Relaxed structures: CdIn2SiN4

Hydrostatic pressure was applied to CdIn2SiN4. The atoms and the lattice relaxed at each pressure.

CdIn2SiN4 (I-42m), relaxed in HSE06 (our DFT code):
{"group": "I-42m", "cell": {"a": 4.902, "c": 8.993}, "sites": [["Cd", "2a", 0, 0, 0], ["In", "4d", 0, 0.5, 0.25], ["N", "8i", 0.2062, 0.2062, 0.6136], ["Si", "2b", 0, 0, 0.5]]}

CdIn2SiN4 (I-42m), relaxed in mBEEF (VASP):
{"group": "I-42m", "cell": {"a": 4.926, "c": 9.012}, "sites": [["Cd", "2a", 0, 0, 0], ["In", "4d", 0, 0.5, 0.25], ["N", "8i", 0.2048, 0.2048, 0.6134], ["Si", "2b", 0, 0, 0.5]]}

CdIn2SiN4 (I-42m), relaxed in LDA (SIESTA):
{"group": "I-42m", "cell": {"a": 4.876, "c": 8.943}, "sites": [["Cd", "2a", 0, 0, 0], ["In", "4d", 0, 0.5, 0.25], ["N", "8i", 0.2083, 0.2083, 0.6131], ["Si", "2b", 0, 0, 0.5]]}

CdIn2SiN4 (I-42m), at 5 GPa, relaxed in HSE06 (our DFT code):
{"group": "I-42m", "cell": {"a": 4.864, "c": 8.879}, "sites": [["Cd", "2a", 0, 0, 0], ["In", "4d", 0, 0.5, 0.25], ["N", "8i", 0.2069, 0.2069, 0.6135], ["Si", "2b", 0, 0, 0.5]]}

CdIn2SiN4 (I-42m), at 5 GPa, relaxed in PBEsol (our DFT code):
{"group": "I-42m", "cell": {"a": 4.852, "c": 8.91}, "sites": [["Cd", "2a", 0, 0, 0], ["In", "4d", 0, 0.5, 0.25], ["N", "8i", 0.2082, 0.2082, 0.613], ["Si", "2b", 0, 0, 0.5]]}

CdIn2SiN4 (I-42m), at 5 GPa, relaxed in r2SCAN (our DFT code):
{"group": "I-42m", "cell": {"a": 4.88, "c": 8.874}, "sites": [["Cd", "2a", 0, 0, 0], ["In", "4d", 0, 0.5, 0.25], ["N", "8i", 0.2065, 0.2065, 0.6131], ["Si", "2b", 0, 0, 0.5]]}

CdIn2SiN4 (I-42m), at 5 GPa, relaxed in mBEEF (VASP):
{"group": "I-42m", "cell": {"a": 4.881, "c": 8.906}, "sites": [["Cd", "2a", 0, 0, 0], ["In", "4d", 0, 0.5, 0.25], ["N", "8i", 0.2056, 0.2056, 0.6133], ["Si", "2b", 0, 0, 0.5]]}

CdIn2SiN4 (I-42m), at 10 GPa, relaxed in HSE06 (our DFT code):
{"group": "I-42m", "cell": {"a": 4.833, "c": 8.767}, "sites": [["Cd", "2a", 0, 0, 0], ["In", "4d", 0, 0.5, 0.25], ["N", "8i", 0.2075, 0.2075, 0.6134], ["Si", "2b", 0, 0, 0.5]]}

CdIn2SiN4 (I-42m), at 10 GPa, relaxed in PBEsol (our DFT code):
{"group": "I-42m", "cell": {"a": 4.82, "c": 8.795}, "sites": [["Cd", "2a", 0, 0, 0], ["In", "4d", 0, 0.5, 0.25], ["N", "8i", 0.2088, 0.2088, 0.6129], ["Si", "2b", 0, 0, 0.5]]}

CdIn2SiN4 (I-42m), at 10 GPa, relaxed in mBEEF (VASP):
{"group": "I-42m", "cell": {"a": 4.843, "c": 8.806}, "sites": [["Cd", "2a", 0, 0, 0], ["In", "4d", 0, 0.5, 0.25], ["N", "8i", 0.2062, 0.2062, 0.6132], ["Si", "2b", 0, 0, 0.5]]}

CdIn2SiN4 (I-42m), at 15 GPa, relaxed in HSE06 (our DFT code):
{"group": "I-42m", "cell": {"a": 4.808, "c": 8.654}, "sites": [["Cd", "2a", 0, 0, 0], ["In", "4d", 0, 0.5, 0.25], ["N", "8i", 0.208, 0.208, 0.6133], ["Si", "2b", 0, 0, 0.5]]}

CdIn2SiN4 (I-42m), at 15 GPa, relaxed in PBEsol (our DFT code):
{"group": "I-42m", "cell": {"a": 4.794, "c": 8.679}, "sites": [["Cd", "2a", 0, 0, 0], ["In", "4d", 0, 0.5, 0.25], ["N", "8i", 0.2093, 0.2093, 0.6128], ["Si", "2b", 0, 0, 0.5]]}

CdIn2SiN4 (I-42m), at 15 GPa, relaxed in r2SCAN (our DFT code):
{"group": "I-42m", "cell": {"a": 4.825, "c": 8.637}, "sites": [["Cd", "2a", 0, 0, 0], ["In", "4d", 0, 0.5, 0.25], ["N", "8i", 0.2077, 0.2077, 0.6129], ["Si", "2b", 0, 0, 0.5]]}

CdIn2SiN4 (I-42m), at 15 GPa, relaxed in mBEEF (VASP):
{"group": "I-42m", "cell": {"a": 4.814, "c": 8.699}, "sites": [["Cd", "2a", 0, 0, 0], ["In", "4d", 0, 0.5, 0.25], ["N", "8i", 0.2068, 0.2068, 0.6132], ["Si", "2b", 0, 0, 0.5]]}

CdIn2SiN4 (I-42m), at 15 GPa, relaxed in LDA (SIESTA):
{"group": "I-42m", "cell": {"a": 4.785, "c": 8.595}, "sites": [["Cd", "2a", 0, 0, 0], ["In", "4d", 0, 0.5, 0.25], ["N", "8i", 0.2098, 0.2098, 0.6127], ["Si", "2b", 0, 0, 0.5]]}
